Relaxed structures: GeP2

In GeP2, every Ge atom was replaced by Si or Sn. Each began in the structure of GeP2, and the atoms and the lattice relaxed within its symmetry.

GeP2 (Pa-3), relaxed in rSCAN (VASP):
{"group": "Pa-3", "cell": {"a": 5.955}, "sites": [["Ge", "4a", 0, 0, 0], ["P", "8c", 0.1027, 0.6027, 0.8973]]}

GeP2 (Pa-3), relaxed in TM (VASP):
{"group": "Pa-3", "cell": {"a": 5.886}, "sites": [["Ge", "4a", 0, 0, 0], ["P", "8c", 0.1046, 0.6046, 0.8954]]}

SiP2 (Pa-3), relaxed in r2SCAN (VASP):
{"group": "Pa-3", "cell": {"a": 5.72}, "sites": [["P", "8c", 0.1083, 0.6083, 0.8917], ["Si", "4a", 0, 0, 0]]}

SiP2 (Pa-3), relaxed in rSCAN (VASP):
{"group": "Pa-3", "cell": {"a": 5.715}, "sites": [["P", "8c", 0.1083, 0.6083, 0.8917], ["Si", "4a", 0, 0, 0]]}

SiP2 (Pa-3), relaxed in TM (VASP):
{"group": "Pa-3", "cell": {"a": 5.665}, "sites": [["P", "8c", 0.1099, 0.6099, 0.8901], ["Si", "4a", 0, 0, 0]]}

SnP2 (Pa-3), relaxed in rSCAN (VASP):
{"group": "Pa-3", "cell": {"a": 6.323}, "sites": [["P", "8c", 0.0972, 0.5972, 0.9028], ["Sn", "4a", 0, 0, 0]]}

SnP2 (Pa-3), relaxed in TM (VASP):
{"group": "Pa-3", "cell": {"a": 6.276}, "sites": [["P", "8c", 0.0986, 0.5986, 0.9014], ["Sn", "4a", 0, 0, 0]]}

SiP2 (Pa-3), held on the lattice of GeP2, relaxed in r2SCAN (VASP):
{"group": "Pa-3", "cell": {"a": 5.956}, "sites": [["P", "8c", 0.1055, 0.6055, 0.8945], ["Si", "4a", 0, 0, 0]]}

SiP2 (Pa-3), held on the lattice of GeP2, relaxed in PBEsol (GPAW):
{"group": "Pa-3", "cell": {"a": 5.933}, "sites": [["P", "8c", 0.1068, 0.6068, 0.8932], ["Si", "4a", 0, 0, 0]]}

SiP2 (Pa-3), held on the lattice of GeP2, relaxed in rSCAN (VASP):
{"group": "Pa-3", "cell": {"a": 5.955}, "sites": [["P", "8c", 0.1055, 0.6055, 0.8945], ["Si", "4a", 0, 0, 0]]}

SiP2 (Pa-3), held on the lattice of GeP2, relaxed in TM (VASP):
{"group": "Pa-3", "cell": {"a": 5.886}, "sites": [["P", "8c", 0.1073, 0.6073, 0.8927], ["Si", "4a", 0, 0, 0]]}
